Relaxed structures: SrHBr

One point defect at a time was put into SrHBr: H vacancy; Br vacancy; Br interstitial. The perfect cell has 24 atoms. Its lattice was held, and the atoms relaxed.

SrHBr (P4/nmm), relaxed in r2SCAN (VASP):
{"group": "P4/nmm", "origin": 2, "cell": {"a": 4.228, "c": 7.326}, "sites": [["Br", "2c", 0.25, 0.25, 0.3474], ["H", "2a", 0.25, 0.75, 0], ["Sr", "2c", 0.25, 0.25, 0.8129]]}

A neutral H vacancy in SrHBr (P4/nmm), 24-atom cell, spin-polarized, relaxed in r2SCAN (VASP):
{"group": "I-4m2", "cell": {"a": 8.457, "c": 14.652}, "sites": [["Br", "8i", 0, 0.2488, 0.674], ["Br", "8i", 0, 0.2494, 0.1733], ["H", "2b", 0, 0, 0.5], ["H", "4f", 0, 0.5, 0.5004], ["H", "8g", 0.2498, 0.2498, 0], ["Sr", "8i", 0, 0.2505, 0.4067], ["Sr", "8i", 0, 0.2529, 0.9049]]}

A neutral H vacancy in SrHBr (P4/nmm), 24-atom cell, spin-polarized, relaxed in PBEsol (VASP):
{"group": "I-4m2", "cell": {"a": 8.366, "c": 14.319}, "sites": [["Br", "8i", 0, 0.2489, 0.674], ["Br", "8i", 0, 0.2491, 0.1735], ["H", "2b", 0, 0, 0.5], ["H", "4f", 0, 0.5, 0.5003], ["H", "8g", 0.2495, 0.2495, 0], ["Sr", "8i", 0, 0.2505, 0.4062], ["Sr", "8i", 0, 0.2531, 0.9045]]}

A neutral Br vacancy in SrHBr (P4/nmm), 24-atom cell, spin-polarized, relaxed in r2SCAN (VASP):
{"group": "I4mm", "cell": {"a": 8.457, "c": 14.652}, "sites": [["Br", "2a", 0, 0, 0.0752], ["Br", "4b", 0, 0.5, 0.0768], ["Br", "8c", 0.2447, 0.2447, 0.4263], ["H", "8d", 0, 0.2496, 0.7504], ["H", "8d", 0, 0.2513, 0.2491], ["Sr", "2a", 0, 0, 0.3388], ["Sr", "2a", 0, 0, 0.8416], ["Sr", "4b", 0, 0.5, 0.3442], ["Sr", "8c", 0.2487, 0.2487, 0.6559]]}

A neutral Br vacancy in SrHBr (P4/nmm), 24-atom cell, spin-polarized, relaxed in PBEsol (VASP):
{"group": "I4mm", "cell": {"a": 8.366, "c": 14.319}, "sites": [["Br", "2a", 0, 0, 0.0751], ["Br", "4b", 0, 0.5, 0.0767], ["Br", "8c", 0.2454, 0.2454, 0.4261], ["H", "8d", 0, 0.2491, 0.7498], ["H", "8d", 0, 0.2509, 0.2493], ["Sr", "2a", 0, 0, 0.3407], ["Sr", "2a", 0, 0, 0.8425], ["Sr", "4b", 0, 0.5, 0.3444], ["Sr", "8c", 0.2492, 0.2492, 0.6557]]}
